Relaxed structures from a DFT study of interstitial C in GaSb (F-43m)

They can include metastable forms and reference structures, such as a clean host or a free molecule. Learned potentials proposed many of the starting structures, and made any amorphous part.

A periodic cell (CGa64Sb64, charge -1, atomic moments summing to 0.5 μB), relaxed in r2SCAN+rVV10:
129
Lattice="-12.2093 0 12.2093 0 12.2093 12.2093 -12.2093 12.2093 0" pbc="T T T"
Ga -6.102 6.105 0.037
Ga -9.159 9.156 0.027
Ga -12.213 12.198 0.013
Ga -3.091 6.11 3.038
Ga -12.171 9.142 3.097
Ga -6.291 9.054 3.242
Sb -10.801 10.956 4.469
Sb -4.557 4.532 4.562
Sb -13.775 13.782 4.566
Sb -7.788 7.338 4.732
Ga -3.075 3.041 6.118
Ga -6.056 5.98 6.135
Ga -0.029 6.113 6.106
C -9.21 7.964 6.085
Ga -15.243 9.152 6.114
Ga -3.081 9.16 6.104
Ga -9.156 9.829 6.083
Ga -12.296 12.318 6.138
Sb -10.562 7.33 7.502
Sb -4.606 7.618 7.617
Sb -13.687 10.656 7.636
Sb -16.761 13.683 7.646
Sb -10.701 13.787 7.648
Sb -13.764 16.797 7.636
Sb -7.601 4.492 7.667
Sb -7.527 10.938 7.731
Ga -12.038 9.051 8.994
Ga -6.146 9.144 9.123
Ga -9.135 5.975 9.215
Ga -15.243 6.105 9.174
Ga -3.08 6.111 9.165
Ga -18.308 9.147 9.178
Ga -15.236 12.151 9.176
Ga -3.066 12.199 9.158
Ga -9.184 12.312 9.232
Ga -18.299 15.175 9.182
Ga -12.234 15.29 9.181
Ga -9.165 18.321 9.176
Ga -12.224 21.359 9.167
Sb -13.669 7.666 10.606
Sb -10.681 10.66 10.633
Sb -10.707 4.532 10.717
Sb -7.655 7.619 10.66
Sb -16.77 10.649 10.717
Sb -4.602 10.667 10.665
Sb -19.836 13.684 10.72
Sb -13.74 13.723 10.689
Sb -7.622 13.777 10.718
Sb -16.799 16.766 10.679
Sb -10.69 16.8 10.708
Sb -13.748 19.833 10.695
Ga -9.148 3.047 12.198
Ga -12.23 6.109 12.185
Ga -6.105 6.114 12.186
Ga -15.268 9.052 12.217
Ga -9.166 9.156 12.192
Ga -3.055 9.172 12.212
Ga -12.223 12.151 12.182
Ga -6.11 12.195 12.206
Ga -15.27 15.249 12.214
Ga -9.175 15.245 12.224
Ga -3.06 15.255 12.212
Ga -12.217 18.321 12.237
Ga -18.311 12.152 12.251
Sb -13.758 4.606 13.724
Sb -10.697 7.632 13.72
Sb -13.767 10.65 13.712
Sb -7.635 10.668 13.731
Sb -16.796 13.725 13.743
Sb -10.7 13.685 13.707
Sb -4.576 13.713 13.733
Sb -22.914 13.79 13.701
Sb -7.622 16.734 13.708
Sb -19.843 16.806 13.718
Sb -13.737 16.769 13.744
Sb -16.781 19.833 13.727
Sb -16.882 7.67 13.817
Sb -19.853 10.659 13.797
Sb -10.667 19.824 13.766
Sb -13.717 22.874 13.763
Ga -9.166 6.112 15.25
Ga -21.348 12.327 15.184
Ga -12.237 15.178 15.242
Ga -18.302 15.295 15.247
Ga -9.187 18.183 15.214
Ga -12.229 3.08 15.252
Ga -12.228 9.15 15.251
Ga -15.299 12.152 15.255
Ga -9.164 12.192 15.257
Ga -6.107 15.226 15.26
Ga -15.242 18.323 15.263
Ga -18.309 21.355 15.256
Ga -15.259 24.403 15.268
Sb -13.764 7.634 16.781
Sb -16.85 10.663 16.796
Sb -10.695 10.671 16.784
Sb -13.773 13.688 16.778
Sb -7.635 13.71 16.793
Sb -19.837 13.793 16.782
Sb -10.724 16.702 16.757
Sb -22.908 16.81 16.786
Sb -16.773 16.801 16.792
Sb -19.843 19.839 16.787
Sb -13.711 19.823 16.814
Sb -16.783 22.874 16.794
Ga -12.22 12.195 18.315
Ga -18.241 12.324 18.293
Ga -15.254 15.249 18.307
Ga -9.163 15.239 18.315
Ga -21.376 15.296 18.319
Ga -12.271 18.177 18.295
Ga -18.307 18.32 18.319
Ga -21.374 21.36 18.317
Ga -18.313 24.397 18.32
Sb -13.749 10.672 19.842
Sb -10.688 13.715 19.844
Sb -22.906 19.837 19.845
Sb -16.763 13.786 19.862
Sb -13.777 16.736 19.864
Sb -19.841 16.807 19.852
Sb -16.778 19.84 19.852
Sb -19.841 22.877 19.853
Ga -12.218 15.229 21.376
Ga -18.309 15.288 21.388
Ga -21.373 24.401 21.378
Sb -13.747 13.715 22.904
Sb -16.782 16.816 22.915
Sb -19.841 19.837 22.917
Sb -22.9 22.878 22.906

A periodic cell (CGa27Sb27, charge +1, atomic moments summing to 0.5 μB), relaxed in r2SCAN+rVV10:
55
Lattice="9.157 0 -9.157 0 9.157 -9.157 9.157 9.157 0" pbc="T T T"
Sb 13.734 13.757 -16.798
Sb 16.778 16.809 -16.783
Sb 10.51 10.873 -16.727
Ga 9.154 6.119 -15.271
Ga 12.165 9.203 -15.316
Ga 15.245 12.218 -15.273
Ga 6.131 9.167 -15.233
Ga 12.256 15.276 -15.24
Sb 10.672 7.666 -13.769
Sb 13.71 10.689 -13.764
Sb 16.781 13.742 -13.765
Sb 13.738 16.83 -13.707
Sb 7.575 10.693 -13.647
Sb 10.744 13.822 -13.643
Ga 9.18 9.189 -12.219
Ga 12.181 12.154 -12.207
Ga 15.272 15.257 -12.24
Ga 3.065 9.185 -12.149
Ga 6.072 12.181 -12.075
Ga 9.219 15.33 -12.102
Sb 10.785 4.569 -10.828
Sb 16.789 10.576 -10.809
Sb 13.711 7.625 -10.674
Sb 7.607 7.675 -10.738
Sb 7.653 13.756 -10.662
Sb 13.686 13.772 -10.734
Sb 4.57 10.648 -10.551
Sb 10.677 10.678 -10.638
Sb 10.74 16.839 -10.565
Ga 9.403 6.263 -9.422
Ga 15.064 11.949 -9.397
Ga 15.269 6.119 -9.161
Ga 9.149 0.054 -9.11
Ga 12.16 3.077 -9.118
Ga 3.114 6.129 -9.065
Ga 6.117 9.097 -9.064
Ga 12.193 9.132 -9.125
Ga 9.164 12.229 -9.13
Sb 7.747 4.427 -8.507
Sb 10.677 7.622 -7.577
Sb 7.637 10.697 -7.617
Sb 13.714 10.655 -7.59
Sb 10.698 13.745 -7.609
Sb 4.695 7.534 -7.485
C 7.616 4.667 -6.487
Ga 3.061 3.075 -6.08
Ga 9.154 9.189 -6.081
Ga 8.932 3.325 -5.841
Ga 6.278 5.949 -5.849
Sb 10.711 10.684 -4.565
Sb 4.59 4.525 -4.502
Sb 7.7 7.667 -4.506
Ga 3.091 6.15 -3.138
Ga 6.027 9.104 -3.111
Ga 9.141 12.212 -3.093

A periodic cell (CGa27Sb27), relaxed in r2SCAN+rVV10:
55
Lattice="9.157 0 -9.157 0 9.157 -9.157 9.157 9.157 0" pbc="T T T"
Sb 16.489 17.017 -16.84
Sb 11.226 10.881 -16.661
Sb 13.907 13.883 -16.708
Ga 9.096 6.297 -15.363
Ga 15.345 12.238 -15.204
Ga 12.109 15.152 -15.203
Sb 10.445 13.458 -14.059
Sb 7.624 10.585 -13.869
Sb 10.719 7.68 -13.777
Sb 16.88 13.78 -13.692
Sb 13.616 16.701 -13.681
Sb 13.883 10.755 -13.576
Ga 12.103 12.306 -12.324
Ga 9.279 15.118 -12.341
Ga 6.126 6.115 -12.2
Ga 3.113 9.205 -12.179
Ga 9.171 9.17 -12.236
Ga 9.151 2.978 -12.028
Sb 13.664 13.767 -10.76
Sb 10.794 16.689 -10.795
Sb 7.683 7.616 -10.684
Sb 13.626 7.627 -10.701
Sb 4.739 10.705 -10.727
Sb 10.671 10.731 -10.72
Sb 7.679 13.76 -10.737
Sb 10.742 4.562 -10.635
Sb 16.613 10.626 -10.422
Ga 9.156 12.228 -9.167
Ga 3.387 12.393 -9.211
Ga 3.127 6.129 -9.127
Ga 9.18 6.07 -9.129
Ga 0.845 9.244 -9.075
Ga 6.194 9.155 -9.146
Ga 12.141 9.187 -9.149
Ga 15.08 12.339 -9.136
C 8.171 0.534 -8.539
Sb 10.627 13.837 -7.659
Sb 7.696 4.462 -7.63
Sb 4.72 7.59 -7.606
Sb 10.686 7.617 -7.602
Sb 7.67 10.706 -7.6
Sb 13.597 10.758 -7.598
Ga 8.608 1.995 -7.115
Ga 6.19 6.005 -6.069
Ga 9.155 9.133 -6.078
Ga 12.061 12.265 -6.077
Ga 3.329 9.128 -5.961
Ga 14.984 9.16 -5.993
Sb 4.557 4.551 -4.6
Sb 7.673 7.585 -4.535
Sb 10.634 10.671 -4.507
Ga 6.206 3.07 -3.161
Ga 3.005 6.075 -3.1
Ga 6.146 9.06 -2.966
Ga 6.126 6.16 -0.124

A periodic cell (CGa27Sb27, charge +1, net moment 1 μB), relaxed in HSE06:
55
Lattice="9.157 0 -9.157 0 9.157 -9.157 9.157 9.157 0" pbc="T T T"
Sb 10.535 10.932 -16.936
Sb 13.737 13.793 -16.792
Sb 16.791 16.786 -16.789
Ga 6.109 9.149 -15.259
Ga 12.205 9.954 -15.267
Ga 15.324 12.335 -15.276
Sb 10.796 7.312 -13.85
Sb 7.687 10.642 -13.759
Sb 10.676 13.786 -13.73
Sb 16.801 13.79 -13.683
Sb 13.733 16.808 -13.723
Sb 13.876 10.927 -13.594
Ga 9.283 9.088 -12.325
Ga 6.109 6.162 -12.172
Ga 6.161 12.073 -12.151
Ga 18.306 12.199 -12.204
Ga 12.195 18.308 -12.193
Ga 12.189 12.322 -12.142
Sb 10.629 4.633 -10.702
Sb 13.728 7.627 -10.688
Sb 7.612 7.719 -10.661
Sb 10.708 10.65 -10.731
Sb 16.776 10.683 -10.683
Sb 7.623 13.702 -10.68
Sb 10.666 16.783 -10.674
Sb 4.54 10.656 -10.624
Sb 13.762 13.779 -10.642
Ga 12.221 3.18 -9.223
Ga 9.124 6.16 -9.158
Ga 12.208 9.149 -9.158
Ga 9.095 12.08 -9.211
Ga 12.085 15.146 -9.187
Ga 9.149 18.299 -9.155
Ga 15.25 12.191 -9.145
Ga 5.944 9.102 -8.997
Sb 7.592 4.618 -7.656
Sb 10.621 13.586 -7.669
Sb 10.671 7.649 -7.627
Sb 7.569 10.655 -7.597
Sb 13.735 10.663 -7.629
Sb 4.435 7.314 -7.486
Ga 9.107 15.146 -6.204
Ga 9.092 3.163 -6.081
Ga 12.207 6.144 -6.101
C 3.03 8.045 -6.091
Ga 9.137 9.149 -6.093
Ga 12.195 12.157 -6.096
Ga 6.127 5.98 -5.984
Sb 7.613 7.623 -4.571
Sb 10.659 10.664 -4.559
Sb 4.614 4.42 -4.52
Ga 6.094 9.137 -3.05
Ga 3.15 5.984 -3.009
Ga 9.13 6.1 -3.032
Ga 6.121 6.112 -0.019

A periodic cell (CGa27Sb27), relaxed in HSE06:
55
Lattice="9.157 0 -9.157 0 9.157 -9.157 9.157 9.157 0" pbc="T T T"
Sb 10.607 10.894 -17.051
Sb 13.785 13.821 -16.727
Sb 16.682 16.646 -16.676
Ga 12.317 15.358 -15.156
Ga 15.159 18.209 -15.153
Sb 10.742 13.603 -13.875
Sb 10.672 7.678 -13.806
Sb 7.595 10.645 -13.773
Sb 13.77 10.617 -13.774
Sb 16.716 13.834 -13.792
Sb 13.515 17.035 -13.51
Ga 9.102 14.98 -12.367
Ga 9.159 3.282 -12.325
Ga 15.155 15.363 -12.306
Ga 12.249 6.224 -12.237
Ga 9.136 9.149 -12.23
Ga 12.237 12.138 -12.242
Sb 10.8 16.209 -10.772
Sb 10.726 4.702 -10.714
Sb 7.593 7.632 -10.719
Sb 13.815 7.684 -10.668
Sb 4.448 10.633 -10.674
Sb 10.704 10.635 -10.704
Sb 7.587 13.582 -10.721
Sb 13.877 13.592 -10.746
Sb 17.039 10.924 -10.601
Ga 12.339 3.248 -9.174
Ga 9.184 6.194 -9.173
Ga 6.067 9.149 -9.184
Ga 9.165 12.127 -9.167
Ga 6.123 15.188 -9.214
Ga 9.218 17.455 -9.209
Ga 12.232 9.151 -9.135
Ga 12.385 14.96 -9.09
Ga 6.173 3.043 -9.037
Sb 4.543 7.602 -7.677
Sb 7.625 4.705 -7.617
Sb 10.723 7.638 -7.584
Sb 7.621 10.635 -7.63
Sb 13.769 10.643 -7.585
Sb 10.718 13.579 -7.587
Ga 2.951 9.198 -6.285
Ga 9.056 3.036 -6.182
Ga 6.077 6.167 -6.064
Ga 9.178 9.155 -6.069
Ga 6.118 12.188 -6.119
Ga 9.219 15.19 -6.119
Ga 3.088 2.952 -5.991
Sb 4.566 4.605 -4.566
Sb 7.68 7.611 -4.533
Sb 10.635 10.667 -4.448
Ga 5.997 2.952 -3.093
Ga 6.287 9.218 -2.945
Ga 2.017 0.5 -2.037
C 0.57 0.94 -0.597

A periodic cell (CGa27Sb27, charge -1, net moment 1 μB), relaxed in HSE06:
55
Lattice="9.157 0 -9.157 0 9.157 -9.157 9.157 9.157 0" pbc="T T T"
Ga 17.937 18.004 -18.073
Sb 13.78 13.748 -16.739
Sb 16.57 16.496 -16.562
Ga 12.2 9.252 -15.32
Ga 12.095 15.142 -15.253
Sb 10.454 13.457 -14.046
Sb 10.699 7.69 -13.776
Sb 7.607 10.616 -13.849
Sb 13.763 10.647 -13.676
Sb 13.553 16.721 -13.679
Sb 16.794 13.677 -13.642
Ga 12.124 12.245 -12.365
Ga 9.262 15.14 -12.32
Ga 12.29 6.247 -12.206
Ga 9.152 9.18 -12.24
Ga 15.217 15.263 -12.21
Ga 2.986 9.163 -12.085
Ga 15.515 9.391 -11.986
Sb 4.708 10.722 -10.794
Sb 13.599 13.768 -10.753
Sb 10.776 4.718 -10.671
Sb 7.619 7.648 -10.725
Sb 13.834 7.747 -10.666
Sb 10.69 10.712 -10.724
Sb 7.666 13.73 -10.725
Sb 10.536 16.786 -10.614
Sb 17.104 11.01 -10.26
Ga 9.153 6.172 -9.16
Ga 6.123 9.175 -9.162
Ga 12.212 9.193 -9.163
Ga 9.163 12.207 -9.161
Ga 6.005 3.244 -9.141
Ga 3.035 6.173 -9.142
Sb 2.076 10.254 -8.412
C 9.132 1.606 -8.308
Sb 7.529 4.768 -7.63
Sb 4.603 7.666 -7.609
Sb 10.702 7.659 -7.618
Sb 7.655 10.684 -7.613
Sb 13.75 10.714 -7.631
Sb 10.704 13.73 -7.627
Ga 8.809 2.687 -6.688
Ga 3.093 3.077 -6.08
Ga 9.175 9.16 -6.065
Ga 6.112 12.169 -6.059
Ga 0.044 6.002 -5.999
Ga 6.125 6.256 -6.004
Ga 15.096 9.068 -6.028
Sb 4.608 4.644 -4.567
Sb 10.719 10.701 -4.55
Sb 7.69 7.703 -4.455
Ga 6.208 3.063 -3.171
Ga 0.138 3.115 -2.984
Ga 3.278 3.195 -0.136
Ga 6.053 6.03 -0.059

A periodic cell (CGa27Sb27, charge -2), relaxed in HSE06:
55
Lattice="9.157 0 -9.157 0 9.157 -9.157 9.157 9.157 0" pbc="T T T"
Sb 13.833 13.589 -16.931
Sb 10.616 10.697 -16.799
Sb 16.593 16.864 -16.787
Ga 12.074 9.095 -15.278
Ga 9.294 12.321 -15.159
Ga 18.047 15.29 -15.235
Ga 13.217 14.722 -14.635
Sb 16.529 13.46 -14.065
Sb 13.845 10.489 -13.92
Sb 10.531 7.606 -13.728
Sb 7.697 10.737 -13.718
Sb 13.539 17.159 -13.721
Sb 10.973 13.634 -13.581
C 14.657 14.026 -13.32
Ga 13.349 12.666 -12.582
Ga 18.105 12.307 -12.264
Ga 12.131 6.097 -12.228
Ga 9.282 15.182 -12.248
Ga 9.182 9.226 -12.08
Ga 14.79 15.512 -12.039
Sb 10.938 10.808 -10.897
Sb 7.61 7.517 -10.788
Sb 10.551 4.609 -10.706
Sb 13.625 7.654 -10.681
Sb 4.535 10.689 -10.704
Sb 16.617 10.778 -10.692
Sb 7.675 13.716 -10.723
Sb 10.552 16.86 -10.627
Sb 13.541 13.912 -10.307
Ga 6.035 8.991 -9.307
Ga 9.245 12.052 -9.338
Ga 12.113 3.051 -9.218
Ga 9.214 6.261 -9.054
Ga 11.942 9.111 -9.146
Ga 18.135 9.237 -9.147
Ga 6.042 3.159 -9.032
Ga 11.875 15.311 -8.919
Sb 7.782 10.362 -7.912
Sb 13.589 10.705 -7.702
Sb 7.704 4.614 -7.574
Sb 4.511 7.602 -7.616
Sb 10.397 13.684 -7.54
Sb 10.982 7.378 -7.404
Ga 6.186 11.787 -6.535
Ga 9.265 8.968 -6.206
Ga 6.023 0.213 -6.086
Ga 6.09 6.087 -6.087
Ga 12.107 12.223 -6.118
Sb 4.509 4.571 -4.591
Sb 7.694 7.568 -4.572
Sb 10.463 10.767 -4.63
Ga 6.091 3.062 -3.079
Ga 6.111 9.056 -3.055
Ga 11.951 9.352 -3.018
Ga 6.08 6.097 -0.109

A periodic cell (CGa27Sb27, charge +2), relaxed in HSE06:
55
Lattice="9.157 0 -9.157 0 9.157 -9.157 9.157 9.157 0" pbc="T T T"
Ga 15.408 15.396 -18.252
C 9.19 9.077 -17.305
Sb 13.728 13.723 -16.877
Sb 10.525 10.523 -16.582
Sb 16.96 16.911 -16.487
Ga 12.244 9.057 -15.118
Sb 13.711 10.743 -13.763
Sb 10.737 13.69 -13.801
Sb 16.738 13.755 -13.772
Sb 13.787 16.743 -13.823
Sb 10.742 7.589 -13.566
Sb 7.608 10.704 -13.563
Ga 6.103 6.115 -12.196
Ga 12.211 12.219 -12.173
Ga 9.173 9.144 -12.116
Sb 16.644 10.851 -10.954
Sb 10.83 16.645 -11.033
Sb 10.652 4.546 -10.672
Sb 7.615 7.617 -10.657
Sb 4.525 10.636 -10.68
Sb 7.665 13.78 -10.663
Sb 13.727 13.764 -10.67
Sb 13.793 7.658 -10.64
Sb 10.702 10.7 -10.648
Ga 12.07 2.924 -9.158
Ga 6.091 3.068 -9.156
Ga 9.151 6.097 -9.151
Ga 6.092 9.161 -9.157
Ga 9.154 12.214 -9.153
Ga 12.172 15.304 -9.169
Ga 12.216 9.155 -9.147
Sb 10.682 7.626 -7.655
Sb 7.616 10.695 -7.656
Sb 10.669 13.768 -7.651
Sb 7.631 4.562 -7.641
Sb 4.546 7.647 -7.649
Sb 13.754 10.681 -7.647
Ga 12.224 6.086 -6.182
Ga 9.148 9.158 -6.163
Ga 6.082 12.228 -6.166
Ga 3.062 3.084 -6.146
Ga 6.055 6.083 -6.141
Ga 6.089 0.137 -5.99
Ga 9.017 3.087 -5.966
Ga 0.129 6.05 -5.94
Sb 7.61 7.62 -4.675
Sb 10.683 10.694 -4.672
Sb 4.576 4.567 -4.577
Ga 9.092 6.016 -3.216
Ga 6.038 9.103 -3.169
Ga 12.298 9.193 -3.24
Ga 9.201 12.283 -3.187
Ga 6.038 3.12 -2.938
Ga 3.137 6.044 -2.931
Ga 9.18 9.169 -0.901

A periodic cell (CGa27Sb27, charge +1, net moment 1 μB), relaxed in DD-RSH-CAM:
55
Lattice="9.157 0 -9.157 0 9.157 -9.157 9.157 9.157 0" pbc="T T T"
Sb 10.529 10.935 -16.945
Sb 13.737 13.793 -16.792
Sb 16.788 16.789 -16.787
Ga 6.108 9.15 -15.257
Ga 12.204 9.96 -15.267
Ga 15.329 12.337 -15.278
Sb 10.799 7.308 -13.853
Sb 7.693 10.637 -13.758
Sb 10.677 13.786 -13.73
Sb 16.802 13.795 -13.676
Sb 13.733 16.808 -13.722
Sb 13.885 10.93 -13.588
Ga 9.291 9.078 -12.332
Ga 6.112 6.17 -12.168
Ga 3.04 9.153 -12.194
Ga 6.166 12.065 -12.148
Ga 12.188 12.324 -12.139
Sb 10.621 4.638 -10.703
Sb 13.726 7.629 -10.686
Sb 7.611 7.736 -10.659
Sb 10.707 10.645 -10.737
Sb 16.775 10.681 -10.683
Sb 7.622 13.702 -10.68
Sb 10.667 16.785 -10.677
Sb 4.543 10.651 -10.62
Sb 13.767 13.783 -10.641
Ga 12.223 3.184 -9.228
Ga 9.119 6.168 -9.161
Ga 12.206 9.151 -9.158
Ga 9.092 12.073 -9.215
Ga 12.08 15.145 -9.187
Ga 9.148 18.296 -9.156
Ga 15.25 12.189 -9.145
Ga 5.934 9.094 -8.988
Sb 7.592 4.621 -7.662
Sb 10.617 13.579 -7.673
Sb 10.671 7.65 -7.628
Sb 7.565 10.65 -7.599
Sb 13.734 10.663 -7.628
Sb 4.43 7.311 -7.481
Ga 9.105 15.145 -6.208
Ga 9.09 3.164 -6.081
Ga 12.208 6.144 -6.101
C 3.029 8.049 -6.091
Ga 9.138 9.15 -6.095
Ga 12.195 12.159 -6.096
Ga 6.127 5.978 -5.981
Sb 7.615 7.624 -4.573
Sb 10.66 10.664 -4.56
Sb 4.618 4.412 -4.516
Ga 3.154 5.983 -3.007
Ga 9.13 6.1 -3.032
Ga 6.096 9.133 -3.05
Ga 9.148 12.197 -3.047
Ga 6.121 6.113 -0.019

A periodic cell (CGa27Sb27), relaxed in DD-RSH-CAM:
55
Lattice="9.157 0 -9.157 0 9.157 -9.157 9.157 9.157 0" pbc="T T T"
Sb 10.597 10.892 -17.059
Sb 13.789 13.83 -16.718
Sb 16.674 16.657 -16.668
Ga 12.322 15.371 -15.142
Ga 15.145 18.211 -15.139
Sb 10.747 13.594 -13.887
Sb 10.673 7.682 -13.809
Sb 7.596 10.645 -13.772
Sb 13.769 10.605 -13.775
Sb 16.705 13.845 -13.797
Sb 13.485 17.068 -13.48
Ga 9.099 14.97 -12.378
Ga 9.154 3.286 -12.331
Ga 15.141 15.376 -12.31
Ga 12.25 6.231 -12.237
Ga 9.136 9.148 -12.228
Ga 12.238 12.134 -12.245
Sb 13.889 13.581 -10.752
Sb 10.811 16.188 -10.781
Sb 10.732 4.698 -10.718
Sb 7.593 7.626 -10.719
Sb 13.819 7.689 -10.668
Sb 4.45 10.624 -10.681
Sb 10.704 10.634 -10.705
Sb 7.585 13.577 -10.724
Sb 17.045 10.925 -10.591
Ga 12.346 3.248 -9.171
Ga 9.189 6.19 -9.176
Ga 6.071 9.147 -9.185
Ga 9.165 12.127 -9.168
Ga 6.129 15.191 -9.216
Ga 9.221 17.444 -9.212
Ga 12.23 9.15 -9.135
Ga 12.398 14.948 -9.086
Ga 6.178 3.041 -9.028
Sb 4.537 7.608 -7.678
Sb 7.623 4.718 -7.614
Sb 10.725 7.634 -7.583
Sb 7.622 10.635 -7.63
Sb 13.767 10.642 -7.585
Sb 10.721 13.573 -7.586
Ga 2.94 9.208 -6.292
Ga 9.048 3.033 -6.189
Ga 6.074 6.18 -6.06
Ga 9.179 9.154 -6.072
Ga 6.115 12.184 -6.116
Ga 9.222 15.193 -6.124
Ga 3.091 2.948 -5.988
Sb 4.566 4.61 -4.566
Sb 7.681 7.618 -4.526
Sb 10.638 10.661 -4.449
Ga 5.994 2.949 -3.097
Ga 6.295 9.229 -2.934
Ga 2.02 0.487 -2.042
C 0.575 0.931 -0.604

A periodic cell (CGa27Sb27, charge -1, net moment 1 μB), relaxed in DD-RSH-CAM:
55
Lattice="9.157 0 -9.157 0 9.157 -9.157 9.157 9.157 0" pbc="T T T"
Ga 17.927 17.993 -18.072
Sb 13.782 13.751 -16.728
Sb 16.561 16.482 -16.548
Ga 12.193 9.264 -15.321
Ga 12.085 15.136 -15.245
Ga 15.091 18.223 -15.179
Sb 10.436 13.438 -14.064
Sb 7.615 10.614 -13.853
Sb 10.698 7.694 -13.779
Sb 13.764 10.638 -13.666
Sb 13.54 16.72 -13.674
Sb 16.792 13.672 -13.639
Ga 12.117 12.249 -12.375
Ga 9.276 15.132 -12.329
Ga 12.292 6.256 -12.206
Ga 9.154 9.182 -12.237
Ga 15.215 15.265 -12.213
Ga 2.981 9.164 -12.073
Ga 15.529 9.407 -11.977
Sb 4.714 10.724 -10.8
Sb 13.591 13.769 -10.761
Sb 10.776 4.722 -10.672
Sb 7.618 7.649 -10.725
Sb 13.844 7.759 -10.673
Sb 10.693 10.717 -10.725
Sb 7.672 13.737 -10.728
Sb 10.524 16.786 -10.613
Sb 17.109 11.012 -10.264
Ga 9.152 6.172 -9.158
Ga 6.12 9.175 -9.16
Ga 12.214 9.195 -9.165
Ga 9.163 12.208 -9.161
Ga 6.006 3.251 -9.147
Ga 3.035 6.18 -9.146
Sb 2.072 10.245 -8.429
C 9.129 1.597 -8.314
Sb 7.529 4.772 -7.62
Sb 4.6 7.668 -7.603
Sb 10.705 7.658 -7.617
Sb 7.655 10.683 -7.612
Sb 13.758 10.714 -7.636
Sb 10.709 13.731 -7.632
Ga 8.818 2.681 -6.695
Ga 3.096 3.074 -6.083
Ga 9.173 9.156 -6.063
Ga 6.109 12.162 -6.054
Ga 0.049 5.995 -5.995
Ga 6.127 6.264 -5.99
Sb 4.604 4.644 -4.564
Sb 10.724 10.695 -4.554
Sb 7.694 7.707 -4.437
Ga 6.217 3.067 -3.177
Ga 0.144 3.111 -2.99
Ga 3.282 3.199 -0.137
Ga 6.05 6.03 -0.064

A periodic cell (CGa27Sb27, charge -2), relaxed in DD-RSH-CAM:
55
Lattice="9.157 0 -9.157 0 9.157 -9.157 9.157 9.157 0" pbc="T T T"
Sb 13.832 13.581 -16.936
Sb 10.613 10.696 -16.802
Sb 16.59 16.863 -16.789
Ga 12.066 9.092 -15.282
Ga 9.3 12.323 -15.157
Ga 18.033 15.296 -15.224
Ga 13.22 14.727 -14.639
Sb 16.516 13.461 -14.068
Sb 13.844 10.484 -13.932
Sb 10.532 7.602 -13.729
Sb 7.699 10.743 -13.721
Sb 13.533 17.173 -13.721
Sb 10.979 13.63 -13.576
C 14.65 14.026 -13.319
Ga 13.352 12.661 -12.575
Ga 18.093 12.32 -12.265
Ga 12.133 6.093 -12.232
Ga 9.288 15.18 -12.248
Ga 9.19 9.234 -12.083
Ga 14.786 15.511 -12.037
Sb 10.961 10.82 -10.905
Sb 7.623 7.513 -10.79
Sb 10.55 4.607 -10.711
Sb 13.628 7.652 -10.69
Sb 4.539 10.695 -10.707
Sb 16.614 10.782 -10.697
Sb 7.674 13.724 -10.725
Sb 10.545 16.863 -10.623
Sb 13.532 13.915 -10.292
Ga 6.027 8.982 -9.316
Ga 9.251 12.059 -9.346
Ga 12.107 3.049 -9.223
Ga 11.942 9.101 -9.145
Ga 18.127 9.241 -9.148
Ga 6.047 3.161 -9.033
Ga 9.224 6.26 -9.043
Ga 11.859 15.319 -8.904
Sb 7.803 10.338 -7.934
Sb 13.589 10.708 -7.705
Sb 7.704 4.614 -7.566
Sb 4.513 7.6 -7.612
Sb 10.382 13.685 -7.527
Sb 11.003 7.363 -7.379
Ga 6.196 11.772 -6.551
Ga 9.271 8.96 -6.197
Ga 6.027 0.217 -6.089
Ga 6.088 6.086 -6.082
Ga 12.107 12.223 -6.119
Sb 4.511 4.566 -4.593
Sb 7.693 7.56 -4.566
Sb 10.455 10.777 -4.627
Ga 6.093 3.067 -3.08
Ga 6.113 9.06 -3.06
Ga 11.94 9.362 -3.011
Ga 6.078 6.098 -0.108

A periodic cell (CGa27Sb27, charge +2), relaxed in DD-RSH-CAM:
55
Lattice="9.157 0 -9.157 0 9.157 -9.157 9.157 9.157 0" pbc="T T T"
Ga 15.418 15.406 -18.239
C 9.193 9.068 -17.314
Sb 13.727 13.724 -16.895
Sb 10.517 10.518 -16.584
Sb 16.966 16.914 -16.48
Ga 12.241 9.061 -15.12
Sb 13.71 10.748 -13.765
Sb 10.743 13.687 -13.804
Sb 16.73 13.754 -13.774
Sb 13.791 16.738 -13.829
Sb 10.748 7.586 -13.561
Sb 7.605 10.707 -13.555
Ga 6.101 6.114 -12.193
Ga 12.213 12.221 -12.168
Ga 9.174 9.143 -12.117
Sb 16.639 10.858 -10.956
Sb 10.838 16.638 -11.042
Sb 10.655 4.544 -10.668
Sb 7.615 7.617 -10.657
Sb 4.52 10.638 -10.675
Sb 7.662 13.786 -10.658
Sb 13.725 13.767 -10.662
Sb 13.8 7.655 -10.634
Sb 10.702 10.7 -10.648
Ga 6.09 3.068 -9.153
Ga 9.152 6.097 -9.151
Ga 3.012 6.152 -9.164
Ga 6.093 9.163 -9.158
Ga 9.151 12.214 -9.154
Ga 12.06 2.915 -9.148
Ga 12.216 9.153 -9.149
Sb 10.683 7.625 -7.654
Sb 7.615 10.695 -7.655
Sb 10.664 13.768 -7.653
Sb 7.635 4.561 -7.641
Sb 4.546 7.653 -7.649
Sb 13.753 10.679 -7.648
Ga 12.227 6.082 -6.187
Ga 9.148 9.157 -6.163
Ga 6.076 12.232 -6.173
Ga 12.218 12.242 -6.151
Ga 6.053 6.083 -6.146
Ga 6.092 0.139 -5.991
Ga 9.018 3.083 -5.967
Ga 0.131 6.048 -5.935
Sb 7.608 7.619 -4.676
Sb 10.683 10.695 -4.673
Sb 4.576 4.566 -4.579
Ga 9.091 6.011 -3.22
Ga 6.035 9.104 -3.169
Ga 12.304 9.195 -3.244
Ga 9.203 12.287 -3.188
Ga 6.035 3.123 -2.931
Ga 3.143 6.041 -2.925
Ga 9.182 9.167 -0.911
